Relaxed structures: Pb2Se5

One point defect at a time was put into Pb2Se5: Se vacancy (site 4 of 5); Pb interstitial. The perfect cell has 35 atoms. Its lattice was held, and the atoms relaxed.

Pb2Se5 (P1), relaxed in HSE06:
35
Lattice="-7.0432 6.0793 -0.1609 -4.605 -6.4597 6.179 8.7616 5.0046 6.3834" pbc="T T T"
Se -2.875 1.368 1.443
Pb -5.202 2.71 2.754
Pb 0.289 2.571 2.859
Se -1.812 5.394 2.93
Se -0.26 -0.546 2.985
Se -2.586 -0.228 3.212
Se -4.139 5.713 3.156
Se -3.875 2.88 5.407
Se -2.322 -3.06 5.463
Se 1.616 2.741 5.512
Se 0.063 8.682 5.457
Se -4.624 -3.103 6.033
Pb -11.524 -0.403 6.007
Se -6.177 2.838 5.977
Pb -6.033 -0.542 6.112
Se -0.686 2.699 6.082
Se 3.252 8.5 6.132
Pb -0.543 -0.681 6.217
Se 4.804 2.56 6.187
Pb -2.095 5.259 6.161
Pb 3.395 5.12 6.267
Se -9.032 0.849 7.566
Se -3.542 0.71 7.671
Se 0.396 6.512 7.721
Se 1.949 0.571 7.776
Pb -5.869 2.052 8.982
Pb -0.378 1.913 9.088
Se -0.927 -1.204 9.214
Pb 5.112 1.774 9.193
Se -2.479 4.736 9.158
Se 3.011 4.597 9.264
Se -3.253 -0.886 9.44
Se 2.237 -1.025 9.546
Se 0.685 4.916 9.49
Se 0.949 2.083 11.741

Pb2Se5 (P1), relaxed in PBEsol:
35
Lattice="-6.7482 5.964 -0.0616 -4.5031 -6.3437 6.0802 8.3235 4.9224 6.1081" pbc="T T T"
Se -2.648 1.409 1.369
Pb 0.05 2.571 2.719
Pb -5.214 2.703 2.689
Se -0.072 -0.614 3.087
Se -5.337 -0.482 3.056
Se -1.556 5.217 3.055
Se -4.11 5.57 3.132
Se -2.626 -0.262 3.163
Se -2.183 -3.094 5.385
Se 1.598 2.605 5.384
Se -3.667 2.738 5.353
Se 0.114 8.437 5.352
Se -4.535 -3.065 5.908
Se 4.511 2.502 5.937
Se -0.754 2.634 5.907
Se -6.018 2.766 5.877
Se 3.027 8.333 5.906
Pb -0.752 -0.555 6.034
Pb -6.016 -0.423 6.003
Pb 3.029 5.144 6.032
Pb -2.235 5.276 6.002
Se -3.37 0.765 7.448
Se -8.635 0.897 7.418
Se 0.411 6.464 7.447
Se 1.894 0.632 7.478
Pb 4.593 1.794 8.828
Pb -0.672 1.927 8.798
Pb -5.937 2.059 8.768
Se -2.278 4.573 9.134
Se -0.794 -1.259 9.166
Se -3.348 -0.907 9.242
Se 0.433 4.793 9.241
Se 1.916 -1.039 9.272
Se 0.876 1.961 11.463
Pb 3.791 -1.332 12.143

Pb2Se5 (P1), relaxed in r2SCAN:
35
Lattice="-7.0709 6.0786 -0.1858 -4.5901 -6.446 6.1844 8.7669 4.9436 6.3613" pbc="T T T"
Se -2.866 1.382 1.418
Pb -5.218 2.709 2.726
Pb 0.281 2.556 2.836
Se -1.829 5.34 2.93
Se -0.258 -0.585 3.006
Se -4.165 5.706 3.142
Se -2.594 -0.219 3.219
Se -3.882 2.848 5.386
Se 0.047 8.62 5.42
Se -2.311 -3.077 5.462
Se 1.618 2.695 5.496
Se -6.197 2.825 5.948
Se -4.626 -3.1 6.024
Pb -11.536 -0.375 5.974
Pb -6.036 -0.528 6.084
Se -0.698 2.672 6.058
Pb -2.107 5.243 6.117
Se 3.231 8.443 6.091
Pb -0.536 -0.682 6.193
Se 4.802 2.518 6.168
Pb 3.392 5.09 6.227
Se -9.027 0.861 7.526
Se -3.527 0.708 7.636
Se 1.973 0.554 7.746
Se 0.401 6.479 7.669
Pb -5.88 2.035 8.944
Pb -0.38 1.881 9.054
Se -2.491 4.666 9.148
Se -0.919 -1.259 9.224
Pb 5.12 1.728 9.164
Se 3.009 4.512 9.258
Se -3.256 -0.893 9.437
Se 2.244 -1.047 9.546
Se 0.673 4.878 9.47
Se 0.956 2.02 11.714

A neutral Se vacancy (site 4 of 5) in Pb2Se5 (P1), 35-atom cell, relaxed in HSE06:
{"group": "P-1", "cell": {"a": 9.305, "b": 10.056, "c": 11.94, "alpha": 106.07, "beta": 106.91, "gamma": 94.8}, "sites": [["Pb", "2i", 0.0224, 0.2686, 0.4699], ["Pb", "2i", 0.1143, 0.3219, 0.9344], ["Pb", "2i", 0.2624, 0.8689, 0.8665], ["Pb", "2i", 0.3561, 0.9253, 0.3339], ["Pb", "2i", 0.4342, 0.4671, 0.2924], ["Se", "2i", 0.0091, 0.9623, 0.2642], ["Se", "2i", 0.0107, 0.4372, 0.7107], ["Se", "2i", 0.1211, 0.2877, 0.1911], ["Se", "2i", 0.1805, 0.1327, 0.6697], ["Se", "2i", 0.2003, 0.5819, 0.6793], ["Se", "2i", 0.2016, 0.6245, 0.1229], ["Se", "2i", 0.2229, 0.0783, 0.1291], ["Se", "2i", 0.2776, 0.9195, 0.6045], ["Se", "2i", 0.3836, 0.7697, 0.084], ["Se", "2i", 0.4041, 0.6564, 0.5212], ["Se", "2i", 0.4052, 0.213, 0.5199], ["Se", "2i", 0.4146, 0.1822, 0.0656]]}

A neutral Se vacancy (site 4 of 5) in Pb2Se5 (P1), 35-atom cell, relaxed in PBEsol:
34
Lattice="-6.7482 5.964 -0.0616 -4.5031 -6.3437 6.0802 8.3235 4.9224 6.1081" pbc="T T T"
Se -2.657 1.398 1.331
Se -1.724 5.339 2.739
Se -0.035 -0.526 2.833
Pb -5.296 2.784 2.763
Pb -0.324 2.73 2.877
Se -2.459 -0.299 3.209
Se 1.254 5.327 3.36
Se -4.051 5.443 3.383
Se -2.054 -3.195 5.361
Se 1.629 2.443 5.509
Se -3.646 2.548 5.537
Se 0.186 8.287 5.461
Pb -5.781 -0.482 5.868
Se -6.071 2.773 5.911
Se -0.725 2.811 5.913
Se 3.127 8.414 5.945
Se -4.381 -3.091 6.005
Pb -0.808 -0.537 5.981
Se 4.581 2.597 5.979
Pb 2.895 5.246 5.999
Pb -2.449 5.403 5.952
Se 1.81 0.724 7.376
Se -3.448 0.852 7.414
Se 0.409 6.447 7.477
Se -0.91 -1.243 8.907
Pb 4.667 1.766 8.9
Pb -0.677 1.923 8.853
Pb -5.826 2.124 8.888
Se 2.944 4.358 8.94
Se -2.363 4.573 8.874
Se 0.591 4.727 9.344
Se 2.032 -1.117 9.392
Se 0.964 1.844 11.493
Pb 3.541 -1.298 12.045

A neutral Se vacancy (site 4 of 5) in Pb2Se5 (P1), 35-atom cell, relaxed in r2SCAN:
{"group": "P-1", "cell": {"a": 9.326, "b": 10.043, "c": 11.906, "alpha": 105.9, "beta": 107.35, "gamma": 94.82}, "sites": [["Pb", "2i", 0.0239, 0.2686, 0.47], ["Pb", "2i", 0.1142, 0.3204, 0.9344], ["Pb", "2i", 0.2613, 0.8694, 0.8657], ["Pb", "2i", 0.359, 0.9261, 0.3334], ["Pb", "2i", 0.4344, 0.4666, 0.2893], ["Se", "2i", 0.0081, 0.4379, 0.7113], ["Se", "2i", 0.0114, 0.963, 0.2679], ["Se", "2i", 0.1199, 0.288, 0.1925], ["Se", "2i", 0.1832, 0.134, 0.6714], ["Se", "2i", 0.2015, 0.5806, 0.6811], ["Se", "2i", 0.2015, 0.6237, 0.1217], ["Se", "2i", 0.2204, 0.0761, 0.128], ["Se", "2i", 0.2804, 0.9175, 0.6053], ["Se", "2i", 0.3874, 0.7676, 0.0841], ["Se", "2i", 0.4027, 0.215, 0.5186], ["Se", "2i", 0.403, 0.6557, 0.521], ["Se", "2i", 0.415, 0.1821, 0.0669]]}

A neutral Pb interstitial in Pb2Se5 (P1), 35-atom cell, relaxed in HSE06:
36
Lattice="-7.0432 6.0793 -0.1609 -4.605 -6.4597 6.179 8.7616 5.0046 6.3834" pbc="T T T"
Se -2.653 1.215 1.404
Pb -5.386 3.039 2.793
Pb 0.255 2.413 2.876
Se -1.6 5.388 2.861
Se -5.331 -0.477 3.041
Se -3.986 5.661 3.114
Se -2.905 -0.37 3.185
Se 0.083 -0.516 3.319
Se 0.109 8.645 5.367
Se -3.843 2.662 5.501
Se 1.624 2.809 5.518
Pb 0.185 5.627 5.509
Se -2.432 -3.189 5.645
Pb -3.123 5.37 5.819
Se -4.788 -3.194 5.946
Se -6.174 2.706 5.909
Pb -6.256 -0.59 5.96
Pb -11.546 -0.353 6.016
Pb -0.581 -0.589 6.132
Se -0.659 2.545 6.128
Se 4.869 2.506 6.171
Se 3.279 8.449 6.178
Pb 3.748 5.23 6.386
Se -9.03 1.223 7.216
Se -3.325 0.755 7.576
Se 2.009 0.41 7.794
Se 0.638 6.782 8.221
Pb -5.953 2.108 8.799
Se -3.049 -1.12 9.11
Pb 4.845 1.793 9.084
Pb -0.782 1.954 9.051
Se 2.206 -1.257 9.478
Se -0.66 -1.22 9.491
Se -2.017 4.714 9.511
Se 0.445 4.917 9.65
Se 0.948 1.984 11.68

A neutral Pb interstitial in Pb2Se5 (P1), 35-atom cell, relaxed in PBEsol:
36
Lattice="-6.7482 5.964 -0.0616 -4.5031 -6.3437 6.0802 8.3235 4.9224 6.1081" pbc="T T T"
Se -2.563 1.361 1.362
Pb -5.152 2.716 2.709
Pb 0.024 2.405 2.806
Se -1.542 5.271 2.88
Se -5.193 -0.409 3.047
Se 0.036 -0.599 3.052
Se -2.639 -0.33 3.187
Se -4.002 5.535 3.164
Pb 0.221 5.513 5.287
Se 0.163 8.488 5.291
Se -3.627 2.643 5.374
Se 1.633 2.568 5.444
Se -2.23 -3.145 5.508
Se -6.024 2.745 5.794
Se -4.618 -3.095 5.941
Pb -0.766 -0.535 5.91
Pb -6.154 -0.441 5.914
Se 2.992 8.287 5.912
Pb -4.411 -6.192 6.04
Se 4.562 2.431 5.953
Se -0.747 2.637 5.968
Pb -2.949 5.362 5.995
Pb 3.443 5.073 6.098
Se -3.352 0.735 7.201
Se -8.633 1.031 7.428
Se 1.81 0.642 7.656
Se 0.474 6.671 8
Se -3.163 -1.243 8.729
Pb -5.912 2.09 8.671
Pb -0.944 1.857 8.84
Pb 4.51 1.805 8.945
Se -2.189 4.595 9.142
Se -0.733 -1.271 9.153
Se 1.937 -1.084 9.387
Se 0.365 4.724 9.371
Se 0.849 1.848 11.405

A neutral Pb interstitial in Pb2Se5 (P1), 35-atom cell, relaxed in r2SCAN:
36
Lattice="-7.0709 6.0786 -0.1858 -4.5901 -6.446 6.1844 8.7669 4.9436 6.3613" pbc="T T T"
Se -2.654 1.241 1.384
Pb -5.404 2.976 2.746
Se -1.629 5.35 2.849
Pb 0.257 2.398 2.861
Se -5.346 -0.467 3.044
Se -4.031 5.637 3.102
Se -2.867 -0.355 3.187
Se 0.073 -0.56 3.301
Se 0.102 8.607 5.322
Se -3.835 2.643 5.473
Se 1.641 2.753 5.516
Pb 0.187 5.586 5.482
Se -2.383 -3.203 5.642
Pb -3.121 5.377 5.826
Pb -6.248 -0.58 5.947
Se -6.18 2.712 5.869
Se -4.75 -3.177 5.956
Pb -11.56 -0.324 5.987
Pb -0.596 -0.619 6.119
Se -0.662 2.534 6.11
Se 3.263 8.4 6.132
Se 4.877 2.465 6.156
Pb 3.742 5.18 6.338
Se -9.01 1.193 7.258
Se -3.345 0.745 7.488
Se 2.026 0.435 7.81
Se 0.629 6.735 8.195
Pb -5.991 2.088 8.763
Pb -0.818 1.923 9.017
Se -3.06 -1.153 9.067
Pb 4.844 1.764 9.094
Se -0.654 -1.272 9.465
Se 2.21 -1.262 9.487
Se -2.074 4.659 9.453
Se 0.438 4.844 9.61
Se 0.961 1.922 11.64
